Relaxed structures: Rb2HOBr

Films of Rb2HOBr with (010) faces were cut to different thicknesses. Each has the bulk's composition, and bare surfaces. The in-plane lattice was held at the bulk's, and all atoms relaxed.

Rb2HOBr (P21/m), relaxed in HSE06:
{"group": "P2_1/m", "cell": {"a": 7.077, "b": 4.491, "c": 8.99, "beta": 108.11}, "sites": [["Br", "2e", 0.3225, 0.25, 0.6991], ["H", "2e", 0.3284, 0.25, 0.2078], ["O", "2e", 0.1855, 0.25, 0.1716], ["Rb", "2e", 0.2065, 0.75, 0.3836], ["Rb", "2e", 0.2125, 0.75, 0.9637]]}

Rb2HOBr (P21/m), relaxed in PBEsol:
{"group": "P2_1/m", "cell": {"a": 6.891, "b": 4.404, "c": 8.874, "beta": 108.35}, "sites": [["Br", "2e", 0.3263, 0.25, 0.6998], ["H", "2e", 0.3388, 0.25, 0.2108], ["O", "2e", 0.1896, 0.25, 0.172], ["Rb", "2e", 0.206, 0.75, 0.3838], ["Rb", "2e", 0.2145, 0.75, 0.964]]}

Rb2HOBr (P21/m), relaxed in r2SCAN+rVV10:
{"group": "P2_1/m", "cell": {"a": 6.85, "b": 4.431, "c": 8.843, "beta": 108.43}, "sites": [["Br", "2e", 0.3235, 0.25, 0.6981], ["H", "2e", 0.3405, 0.25, 0.2109], ["O", "2e", 0.192, 0.25, 0.1707], ["Rb", "2e", 0.2069, 0.75, 0.3828], ["Rb", "2e", 0.2175, 0.75, 0.9643]]}

The (010) surface of Rb2HOBr (P21/m), 4.4 Å film, relaxed in HSE06:
10
Lattice="8.9911 0.0021 0 -2.1981 6.7253 0 0 0 15.2019" pbc="T T F"
H 1.564 1.37 5.975
Br 5.487 2.234 6.3
Rb 3.613 5.321 6.609
O 1.312 0.927 6.786
Rb -1.416 5.065 6.896
Rb 8.209 1.662 8.306
O 5.481 5.8 8.416
Rb 3.18 1.406 8.592
Br 1.306 4.493 8.902
H 5.229 5.358 9.227

The (010) surface of Rb2HOBr (P21/m), 4.4 Å film, relaxed in PBEsol:
10
Lattice="8.8739 0.0007 0 -2.1705 6.5409 0 0 0 15.2019" pbc="T T F"
H 1.581 1.385 6.002
Br 5.401 2.146 6.308
Rb 3.56 5.163 6.591
O 1.286 0.937 6.81
Rb -1.382 4.91 6.885
Rb 8.085 1.632 8.317
O 5.418 5.604 8.392
Rb 3.144 1.378 8.611
Br 1.302 4.395 8.894
H 5.122 5.157 9.2

The (010) surface of Rb2HOBr (P21/m), 4.4 Å film, relaxed in r2SCAN:
10
Lattice="8.9268 0.0009 0 -2.1833 6.6111 0 0 0 15.2019" pbc="T T F"
H 1.596 1.408 6.007
Br 5.432 2.157 6.284
Rb 3.587 5.214 6.56
O 1.286 0.963 6.801
Rb -1.386 4.967 6.853
Rb 8.13 1.645 8.349
O 5.457 5.649 8.401
Rb 3.157 1.398 8.642
Br 1.312 4.455 8.918
H 5.148 5.204 9.195

The (010) surface of Rb2HOBr (P21/m), 4.4 Å film, relaxed in r2SCAN+rVV10:
10
Lattice="8.842 0.0028 0 -2.1611 6.4981 0 0 0 15.2019" pbc="T T F"
H 1.596 1.42 6.007
Br 5.383 2.086 6.258
Rb 3.546 5.091 6.548
O 1.265 1 6.805
Rb -1.354 4.88 6.827
Rb 8.035 1.621 8.374
O 5.416 5.501 8.397
Rb 3.135 1.41 8.654
Br 1.298 4.415 8.944
H 5.084 5.081 9.195

The (010) surface of Rb2HOBr (P21/m), 6.6 Å film, relaxed in HSE06:
15
Lattice="8.9911 0.0021 0 -2.1981 6.7253 0 0 0 17.4038" pbc="T T F"
H 1.175 1.544 5.961
Br 5.486 2.493 6.346
Rb 3.909 5.751 6.519
O 0.967 1.008 6.726
Rb -1.258 5.125 6.666
Rb 8.174 1.528 8.702
Rb 2.891 1.679 8.702
H 5.497 4.554 8.702
Br 1.463 4.899 8.702
O 5.631 5.507 8.702
O 0.967 1.008 10.678
Rb -1.258 5.125 10.737
Rb 3.909 5.751 10.885
Br 5.486 2.493 11.058
H 1.175 1.544 11.443

The (010) surface of Rb2HOBr (P21/m), 6.6 Å film, relaxed in PBEsol:
15
Lattice="8.8739 0.0007 0 -2.1705 6.5409 0 0 0 17.4038" pbc="T T F"
H 1.141 1.526 5.957
Br 5.379 2.429 6.416
Rb 3.909 5.599 6.547
O 0.893 1.003 6.736
Rb -1.207 4.95 6.694
Rb 8.028 1.493 8.702
Rb 2.818 1.646 8.702
H 5.457 4.357 8.702
Br 1.477 4.801 8.702
O 5.618 5.322 8.702
O 0.893 1.003 10.668
Rb -1.207 4.95 10.71
Rb 3.909 5.599 10.857
Br 5.379 2.429 10.987
H 1.141 1.526 11.446

The (010) surface of Rb2HOBr (P21/m), 6.6 Å film, relaxed in r2SCAN:
15
Lattice="8.9268 0.0009 0 -2.1833 6.6111 0 0 0 17.4038" pbc="T T F"
H 1.112 1.51 5.93
Br 5.385 2.452 6.371
Rb 4.009 5.694 6.493
O 0.835 1.004 6.698
Rb -1.185 4.982 6.674
Rb 8.04 1.51 8.702
Rb 2.798 1.666 8.702
H 5.5 4.432 8.702
Br 1.541 4.886 8.702
O 5.7 5.376 8.702
O 0.835 1.004 10.705
Rb -1.185 4.982 10.73
Rb 4.009 5.694 10.911
Br 5.385 2.452 11.033
H 1.112 1.51 11.474

The (010) surface of Rb2HOBr (P21/m), 6.6 Å film, relaxed in r2SCAN+rVV10:
15
Lattice="8.842 0.0028 0 -2.1611 6.4981 0 0 0 17.4038" pbc="T T F"
H 1.003 1.456 5.893
Br 5.283 2.417 6.388
Rb 4.123 5.662 6.469
O 0.693 0.981 6.67
Rb -1.095 4.847 6.685
Rb 7.889 1.501 8.702
Rb 2.702 1.65 8.702
H 5.487 4.322 8.702
Br 1.631 4.878 8.702
O 5.76 5.249 8.702
O 0.693 0.981 10.734
Rb -1.095 4.847 10.719
Rb 4.123 5.662 10.934
Br 5.283 2.417 11.016
H 1.003 1.456 11.51

The (010) surface of Rb2HOBr (P21/m), 8.8 Å film, relaxed in HSE06:
20
Lattice="8.9911 0.0021 0 -2.1981 6.7253 0 0 0 19.6057" pbc="T T F"
H 0.388 1.131 5.827
Br 5.417 2.358 6.293
Rb 4.3 5.75 6.537
O 0.351 0.61 6.63
Rb -1.217 4.767 6.751
Rb 2.688 1.539 8.237
Br 1.61 4.864 8.523
Rb 7.886 1.277 8.833
H 5.538 4.325 8.9
O 5.818 5.245 8.896
O 0.975 1.482 10.709
H 1.255 2.402 10.706
Rb -1.093 5.451 10.772
Br 5.183 1.863 11.083
Rb 4.105 5.188 11.369
Rb 8.01 1.96 12.855
O 6.442 6.117 12.975
Rb 2.493 0.977 13.068
Br 1.376 4.37 13.312
H 6.405 5.596 13.779

The (010) surface of Rb2HOBr (P21/m), 8.8 Å film, relaxed in PBEsol:
20
Lattice="8.8739 0.0007 0 -2.1705 6.5409 0 0 0 19.6057" pbc="T T F"
H 0.922 1.207 5.863
Br 5.412 2.113 6.347
O 0.826 0.723 6.698
Rb 3.889 5.269 6.686
Rb -1.271 4.659 6.753
Rb 2.857 1.371 8.436
Rb 7.993 1.285 8.676
Br 1.373 4.48 8.757
O 5.639 5.141 8.786
H 5.511 4.187 8.956
H 1.192 2.354 10.65
O 1.064 1.401 10.819
Br 5.331 2.062 10.849
Rb -1.29 5.257 10.93
Rb 3.847 5.171 11.169
Rb 2.814 1.273 12.919
Rb 7.974 1.882 12.852
O 5.878 5.819 12.907
Br 1.292 4.429 13.258
H 5.781 5.335 13.743

The (010) surface of Rb2HOBr (P21/m), 8.8 Å film, relaxed in r2SCAN:
20
Lattice="8.9268 0.0009 0 -2.1833 6.6111 0 0 0 19.6057" pbc="T T F"
H 0.381 1.15 5.842
Br 5.355 2.336 6.319
Rb 4.359 5.703 6.482
O 0.287 0.619 6.638
Rb -1.15 4.666 6.767
Rb 2.646 1.538 8.293
Br 1.685 4.841 8.536
H 5.51 4.214 8.835
Rb 7.767 1.264 8.863
O 5.837 5.12 8.884
O 0.906 1.492 10.722
Rb -1.024 5.348 10.742
H 1.233 2.398 10.771
Br 5.059 1.771 11.07
Rb 4.098 5.074 11.313
Rb 7.893 1.946 12.839
O 6.457 5.993 12.968
Rb 2.385 0.909 13.124
Br 1.389 4.276 13.287
H 6.362 5.462 13.764

The (010) surface of Rb2HOBr (P21/m), 8.8 Å film, relaxed in r2SCAN+rVV10:
20
Lattice="8.842 0.0028 0 -2.1611 6.4981 0 0 0 19.6057" pbc="T T F"
H 0.405 1.143 5.85
Br 5.282 2.284 6.333
Rb 4.342 5.603 6.481
O 0.281 0.629 6.654
Rb -1.104 4.559 6.783
Rb 2.608 1.508 8.318
Br 1.708 4.774 8.564
H 5.461 4.107 8.825
Rb 7.666 1.256 8.871
O 5.815 5.003 8.88
O 0.866 1.498 10.726
Rb -0.985 5.245 10.734
H 1.22 2.394 10.781
Br 4.973 1.727 11.041
Rb 4.073 4.993 11.287
Rb 7.785 1.942 12.823
O 6.4 5.872 12.952
Rb 2.339 0.898 13.125
Br 1.399 4.217 13.273
H 6.276 5.358 13.755

The (010) surface of Rb2HOBr (P21/m), 11.0 Å film, relaxed in HSE06:
25
Lattice="8.9911 0.0021 0 -2.1981 6.7253 0 0 0 21.8075" pbc="T T F"
H 1.195 1.496 5.915
Br 5.498 2.377 6.293
Rb -1.321 5.068 6.597
Rb 3.842 5.613 6.554
O 1.021 0.951 6.683
Rb 8.199 1.508 8.623
Rb 2.961 1.565 8.565
Br 1.323 4.732 8.633
H 5.589 4.551 8.736
O 5.647 5.508 8.656
O 1.096 1.359 10.904
H 1.149 2.318 10.904
Br 5.577 2.307 10.904
Rb -1.363 5.436 10.904
Rb 3.81 5.495 10.904
H 5.589 4.551 13.071
Rb 8.199 1.508 13.184
Rb 2.961 1.565 13.242
Br 1.323 4.732 13.175
O 5.647 5.508 13.152
O 1.021 0.951 15.125
Rb -1.321 5.068 15.211
Rb 3.842 5.613 15.253
Br 5.498 2.377 15.514
H 1.195 1.496 15.892

The (010) surface of Rb2HOBr (P21/m), 11.0 Å film, relaxed in PBEsol:
25
Lattice="8.8739 0.0007 0 -2.1705 6.5409 0 0 0 21.8075" pbc="T T F"
H 1.208 1.483 5.956
Br 5.403 2.295 6.401
Rb 3.792 5.428 6.63
O 0.993 0.948 6.737
Rb -1.291 4.9 6.665
Rb 2.911 1.521 8.623
Rb 8.082 1.484 8.66
Br 1.301 4.595 8.705
O 5.593 5.332 8.691
H 5.525 4.363 8.792
O 1.064 1.361 10.904
H 1.121 2.335 10.904
Br 5.497 2.294 10.904
Rb -1.343 5.279 10.904
Rb 3.769 5.373 10.904
H 5.525 4.363 13.016
Rb 8.082 1.484 13.148
Br 1.301 4.595 13.102
O 5.593 5.332 13.117
Rb 2.911 1.521 13.184
O 0.993 0.948 15.071
Rb -1.291 4.9 15.142
Rb 3.792 5.428 15.178
Br 5.403 2.295 15.407
H 1.208 1.483 15.852

The (010) surface of Rb2HOBr (P21/m), 11.0 Å film, relaxed in r2SCAN:
25
Lattice="8.9268 0.0009 0 -2.1833 6.6111 0 0 0 21.8075" pbc="T T F"
H 1.199 1.5 5.901
Br 5.416 2.33 6.329
Rb -1.287 4.949 6.591
Rb 3.845 5.519 6.552
O 0.968 0.963 6.664
Rb 2.91 1.531 8.589
Rb 8.123 1.503 8.635
H 5.566 4.435 8.73
Br 1.325 4.652 8.662
O 5.651 5.394 8.658
O 1.059 1.362 10.904
H 1.127 2.324 10.904
Br 5.514 2.265 10.904
Rb -1.347 5.316 10.904
Rb 3.817 5.394 10.904
H 5.566 4.435 13.078
Br 1.325 4.652 13.145
O 5.651 5.394 13.149
Rb 2.91 1.531 13.218
Rb 8.123 1.503 13.172
O 0.968 0.963 15.144
Rb -1.287 4.949 15.216
Rb 3.845 5.519 15.255
Br 5.416 2.33 15.479
H 1.199 1.5 15.906

The (010) surface of Rb2HOBr (P21/m), 11.0 Å film, relaxed in r2SCAN+rVV10:
25
Lattice="8.842 0.0028 0 -2.1611 6.4981 0 0 0 21.8075" pbc="T T F"
H 1.194 1.5 5.903
Br 5.345 2.277 6.364
Rb -1.251 4.848 6.601
Rb 3.821 5.413 6.575
O 0.933 0.977 6.667
Rb 2.868 1.503 8.615
Rb 8.03 1.496 8.65
H 5.531 4.324 8.743
Br 1.319 4.579 8.698
O 5.627 5.282 8.668
O 1.028 1.365 10.904
Br 5.446 2.223 10.904
H 1.102 2.327 10.904
Rb -1.323 5.21 10.904
Rb 3.803 5.306 10.904
H 5.531 4.324 13.065
Br 1.319 4.579 13.11
O 5.627 5.282 13.139
Rb 2.868 1.503 13.193
Rb 8.03 1.496 13.157
O 0.933 0.977 15.14
Rb -1.251 4.848 15.206
Rb 3.821 5.413 15.233
Br 5.345 2.277 15.443
H 1.194 1.5 15.904
